Relaxed structures: TiPtAuCu

Films of TiPtAuCu with (100) faces were cut to different thicknesses. Each has the bulk's composition, and bare surfaces. The in-plane lattice was held at the bulk's, and all atoms relaxed.

The (100) surface of TiPtAuCu (I-4m2), 5.8 Å film, relaxed in r2SCAN:
12
Lattice="7.6681 0 0 0 3.9273 0 0 0 16.8859" pbc="T T F"
Au 1.954 0 6.37
Pt 5.547 0 6.517
Ti 3.913 1.964 6.463
Cu 7.661 1.964 6.505
Ti 0.087 0 8.443
Cu 3.799 0 8.443
Pt 1.974 1.964 8.443
Au 5.834 1.964 8.443
Pt 5.547 0 10.369
Ti 3.913 1.964 10.423
Cu 7.661 1.964 10.381
Au 1.954 0 10.516

The (100) surface of TiPtAuCu (I-4m2), 5.8 Å film, relaxed in PBEsol:
12
Lattice="7.682 0 0 0 3.8859 0 0 0 16.8859" pbc="T T F"
Au 1.961 0 6.423
Pt 5.595 0 6.543
Ti 3.916 1.943 6.481
Cu 7.668 1.943 6.532
Ti 0.065 0 8.443
Cu 3.812 0 8.443
Pt 1.969 1.943 8.443
Au 5.808 1.943 8.443
Pt 5.595 0 10.343
Ti 3.916 1.943 10.405
Cu 7.668 1.943 10.354
Au 1.961 0 10.463

The (100) surface of TiPtAuCu (I-4m2), 7.8 Å film, relaxed in r2SCAN:
16
Lattice="7.6681 0 0 0 3.9273 0 0 0 18.8289" pbc="T T F"
Au 2.067 0 6.326
Ti 3.934 1.964 6.48
Cu 7.574 1.964 6.465
Pt 5.587 0 6.566
Ti 0.033 0 8.271
Pt 1.9 1.964 8.324
Cu 3.829 0 8.482
Au 5.748 1.964 8.522
Au 1.914 0 10.307
Cu 7.663 1.964 10.347
Pt 5.734 0 10.505
Ti 3.867 1.964 10.558
Ti 0.1 0 12.349
Pt 1.753 1.964 12.263
Cu 3.74 0 12.364
Au 5.901 1.964 12.503

The (100) surface of TiPtAuCu (I-4m2), 7.8 Å film, relaxed in PBEsol:
16
Lattice="7.682 0 0 0 3.8859 0 0 0 18.8289" pbc="T T F"
Au 2.034 0 6.378
Ti 3.923 1.943 6.523
Cu 7.607 1.943 6.498
Pt 5.624 0 6.598
Ti 0.027 0 8.293
Pt 1.925 1.943 8.355
Cu 3.836 0 8.481
Au 5.753 1.943 8.524
Au 1.912 0 10.305
Cu 7.677 1.943 10.348
Pt 5.766 0 10.474
Ti 3.868 1.943 10.536
Pt 1.783 1.943 12.231
Ti 0.082 0 12.306
Cu 3.766 0 12.331
Au 5.875 1.943 12.451

The (100) surface of TiPtAuCu (I-4m2), 9.7 Å film, relaxed in r2SCAN:
20
Lattice="7.6681 0 0 0 3.9273 0 0 0 20.7719" pbc="T T F"
Au 2.016 0 6.353
Pt 5.549 0 6.515
Ti 3.892 1.964 6.456
Cu 7.639 1.964 6.471
Ti 0.04 0 8.298
Pt 1.933 1.964 8.394
Au 5.796 1.964 8.447
Cu 3.817 0 8.457
Au 1.878 0 10.386
Pt 5.751 0 10.386
Cu 0.02 1.964 10.386
Ti 3.832 1.964 10.386
Cu 3.817 0 12.315
Au 5.796 1.964 12.325
Pt 1.933 1.964 12.378
Ti 0.04 0 12.474
Pt 5.549 0 14.257
Ti 3.892 1.964 14.316
Cu 7.639 1.964 14.301
Au 2.016 0 14.419

The (100) surface of TiPtAuCu (I-4m2), 9.7 Å film, relaxed in PBEsol:
20
Lattice="7.682 0 0 0 3.8859 0 0 0 20.7719" pbc="T T F"
Au 2.005 0 6.415
Ti 3.901 1.943 6.506
Cu 7.652 1.943 6.513
Pt 5.6 0 6.563
Ti 0.03 0 8.326
Pt 1.938 1.943 8.421
Cu 3.824 0 8.462
Au 5.787 1.943 8.471
Au 1.888 0 10.386
Pt 5.766 0 10.386
Cu 0.017 1.943 10.386
Ti 3.835 1.943 10.386
Cu 3.824 0 12.31
Au 5.787 1.943 12.301
Ti 0.03 0 12.445
Pt 1.938 1.943 12.351
Pt 5.6 0 14.209
Ti 3.901 1.943 14.266
Cu 7.652 1.943 14.259
Au 2.005 0 14.356

The (100) surface of TiPtAuCu (I-4m2), 11.7 Å film, relaxed in r2SCAN:
24
Lattice="7.6681 0 0 0 3.9273 0 0 0 22.7149" pbc="T T F"
Au 2.032 0 6.334
Ti 3.923 1.964 6.441
Cu 7.609 1.964 6.45
Pt 5.571 0 6.528
Ti 0.038 0 8.272
Cu 3.815 0 8.443
Pt 1.91 1.964 8.351
Au 5.774 1.964 8.459
Au 1.905 0 10.343
Pt 5.757 0 10.411
Cu 0.01 1.964 10.364
Ti 3.831 1.964 10.396
Ti 7.665 0 12.319
Pt 1.923 1.964 12.303
Cu 3.844 0 12.351
Au 5.739 1.964 12.372
Au 1.94 0 14.256
Cu 7.649 1.964 14.272
Pt 5.744 0 14.364
Ti 3.872 1.964 14.443
Pt 1.737 1.964 16.187
Ti 0.089 0 16.274
Cu 3.775 0 16.265
Au 5.866 1.964 16.381

The (100) surface of TiPtAuCu (I-4m2), 11.7 Å film, relaxed in PBEsol:
24
Lattice="7.682 0 0 0 3.8859 0 0 0 22.7149" pbc="T T F"
Au 2.018 0 6.402
Ti 3.921 1.943 6.506
Cu 7.631 1.943 6.504
Pt 5.616 0 6.586
Ti 0.031 0 8.308
Pt 1.925 1.943 8.389
Cu 3.822 0 8.46
Au 5.771 1.943 8.492
Au 1.909 0 10.353
Pt 5.763 0 10.422
Cu 0.007 1.943 10.372
Ti 3.836 1.943 10.41
Cu 3.848 0 12.343
Ti 7.677 0 12.305
Pt 1.922 1.943 12.293
Au 5.75 1.943 12.362
Au 1.93 0 14.223
Pt 5.766 0 14.325
Cu 7.663 1.943 14.255
Ti 3.872 1.943 14.407
Pt 1.775 1.943 16.129
Ti 0.08 0 16.208
Cu 3.79 0 16.211
Au 5.859 1.943 16.313
